Magnetic moments of LaFe2BSi (Cmcm)

The starting structure is that of LaOs2SiC (Cmcm), with Os replaced by Fe, and C replaced by B.

VASP relaxed the atoms and the lattice in PBE, with PBE PAW potentials (B, Si, Fe_pv, La), a 520 eV cutoff, Gaussian smearing of 0.1 eV and 7×7×4 k-points along the computed cell's own vectors. The spins are collinear and spin–orbit coupling is left out, so no moment has an orbital part. An atom's moment is the part within a sphere round it, so the atoms' moments needn't add up to the cell's. In a test, such moments on V to Ni lay typically 0.2 to 0.4 μB from measured ordered moments. In a test, a search of spin orders like the one below ended with antiparallel spins for three in four known antiferromagnets, and with parallel ones for seven in eight ferromagnets.

Computing times, on virtual CPUs of a shared server
Method | k-points | Work | Runs | Total CPU time
PBE (VASP) | 7×7×4 | 1 cell of 10 atoms, relaxed | 6 | 3.3 h
A total includes any relaxation, mostly from another method's geometry, and further runs for band edges, spin states, other properties or references, whose cells and meshes can differ.

A machine-learned potential finds that the relaxed structure, once disturbed, distorts and gains about 10 meV per atom or more. The PBE formation energy is against the pure elements, each relaxed by the same method, and has no fitted corrections. In a test on known compounds, such values lay typically 0.05 eV per atom from measured enthalpies, and over 0.18 in one case of ten. It doesn't show whether the crystal is stable against other compounds.

The crystal is orthorhombic, Cmcm (No. 63), with a = 4.084 Å, b = 10.683 Å, c = 6.877 Å. These and the sites are of the conventional cell, and the computed one has 10 atoms.

Element | Site | Position | Spin moment in PBE (μB)
B | 4a | 0, 0, 0 | −0.13
Si | 4c | 0, 0.7302, 1/4 | −0.05
Fe | 8f | 0, 0.1738, 0.0700 | 1.26
La | 4c | 0, 0.4454, 1/4 | −0.08

Net spin moment of the 10-atom cell: PBE gives 4.16 μB
Formation energy: PBE gives −0.314 eV/atom
Volume: PBE gives 15.00 Å³ per atom

In PBE the state given has parallel spins, and no gap or one of under 0.1 eV. Its spins started with sizes of 3 μB on Fe. The crystal was first relaxed from a start with parallel spins, and two other patterns of signs were then tried at that geometry. The first state is the one given. The nearest other had antiparallel spins that cancel, and lay 23 meV per atom of Fe above it. An order that wasn't tried may lie lower. The relaxation kept the symmetry of the atoms and their starting spins. Any distortions of under 0.02 Å were then averaged out.